Relaxed structures: TaW2N3

One point defect at a time was put into TaW2N3: N vacancy (next to 3 Ta and 3 W); Ta vacancy; Ta-on-W antisite. The perfect cell has 24 atoms. Its lattice was held, and the atoms relaxed.

A neutral Ta vacancy in TaW2N3 (P-6m2), 24-atom cell, relaxed in PBE:
{"group": "P-6m2", "cell": {"a": 5.801, "c": 8.67}, "sites": [["N", "1b", 0, 0, 0.5], ["N", "2g", 0, 0, 0.1684], ["N", "3k", 0.5012, 0.0024, 0.5], ["N", "6n", 0.0033, 0.5017, 0.1798], ["Ta", "3j", 0.1687, 0.3374, 0], ["W", "2i", "2/3", "1/3", 0.3267], ["W", "6n", 0.17, 0.34, 0.3344]]}

A neutral Ta-on-W antisite in TaW2N3 (P-6m2), 24-atom cell, relaxed in PBE:
{"group": "P3m1", "cell": {"a": 5.801, "c": 8.67}, "sites": [["N", "1a", 0, 0, 0.1682], ["N", "1a", 0, 0, 0.4988], ["N", "1a", 0, 0, 0.8332], ["N", "3d", 0.0003, 0.5001, 0.1689], ["N", "3d", 0.001, 0.5005, 0.5006], ["N", "3d", 0.0013, 0.5006, 0.8307], ["Ta", "1c", "2/3", "1/3", 0.3352], ["Ta", "1c", "2/3", "1/3", 0.999], ["Ta", "3d", 0.1667, 0.3334, 0], ["W", "1c", "2/3", "1/3", 0.6665], ["W", "3d", 0.1637, 0.3274, 0.6652], ["W", "3d", 0.1672, 0.3343, 0.3344]]}
